Relaxed structures: Pb6S5Se

Films of Pb6S5Se with (10-10) faces were cut to different thicknesses. Each has the bulk's composition, and bare surfaces. Indices refer to the conventional cell of the ordered crystal (P-3m1). On the cubic axes of the simpler crystal in which S and Se aren't told apart, (10-10) is of the type {211}. The in-plane lattice was held at the bulk's, and all atoms relaxed.

The (10-10) surface of Pb6S5Se (P-3m1), 3.7 Å film, relaxed in PBE (Quantum ESPRESSO):
12
Lattice="4.2694 0 0 0 20.9238 0 0 0 15.4649" pbc="T T F"
Pb 0 19.853 6.183
Pb 0 8.997 6.373
S 0 17.374 6.765
Pb 2.135 4.813 7.274
S 0 6.711 7.529
S 2.135 0 7.732
Se 2.135 10.462 7.732
S 0 14.213 7.936
Pb 2.135 16.11 8.191
S 0 3.55 8.7
Pb 0 11.927 9.092
Pb 0 1.07 9.282

The (10-10) surface of Pb6S5Se (P-3m1), 7.4 Å film, relaxed in PBE (Quantum ESPRESSO):
24
Lattice="4.2694 0 0 0 20.9238 0 0 0 19.1623" pbc="T T F"
S 0 3.638 6.433
S 0 14.186 6.521
Pb 0 8.318 6.93
Pb 0 18.887 7.048
Pb 2.135 5.005 7.405
Pb 2.135 15.552 7.503
Se 2.135 10.021 7.582
S 2.135 20.418 7.735
Pb 0 1.815 8.556
Pb 0 12.367 8.622
S 0 7.021 9.379
S 0 17.551 9.455
S 2.135 3.373 9.708
S 2.135 13.903 9.784
Pb 2.135 8.557 10.541
Pb 2.135 19.108 10.606
S 0 0.505 11.428
Se 0 10.903 11.58
Pb 0 5.371 11.66
Pb 0 15.919 11.757
Pb 2.135 2.036 12.115
Pb 2.135 12.606 12.232
S 2.135 6.738 12.641
S 2.135 17.286 12.73

The (10-10) surface of Pb6S5Se (P-3m1), 11.1 Å film, relaxed in PBE (Quantum ESPRESSO):
36
Lattice="4.2694 0 0 0 20.9238 0 0 0 22.8597" pbc="T T F"
S 0 3.43 6.605
S 0 14.018 6.627
Pb 0 8.445 6.85
Pb 0 19.086 6.964
Pb 2.135 4.935 7.461
Pb 2.135 15.504 7.511
Se 2.135 10.183 7.611
S 2.135 20.631 7.792
Pb 0 1.851 8.802
Pb 0 12.402 8.797
S 0 6.958 9.086
S 0 17.517 9.129
S 2.135 3.578 9.976
S 2.135 14.091 10.004
Pb 2.135 8.667 10.272
Pb 2.135 19.218 10.362
S 0 0 11.43
Pb 0 5.199 11.412
Se 0 10.462 11.43
Pb 0 15.725 11.448
Pb 2.135 1.706 12.498
Pb 2.135 12.257 12.587
S 2.135 6.832 12.856
S 2.135 17.346 12.884
S 0 3.407 13.73
S 0 13.966 13.774
Pb 0 8.522 14.063
Pb 0 19.073 14.057
S 2.135 0.292 15.068
Se 2.135 10.74 15.249
Pb 2.135 5.419 15.348
Pb 2.135 15.988 15.399
Pb 0 1.838 15.896
Pb 0 12.479 16.01
S 0 6.906 16.232
S 0 17.494 16.255
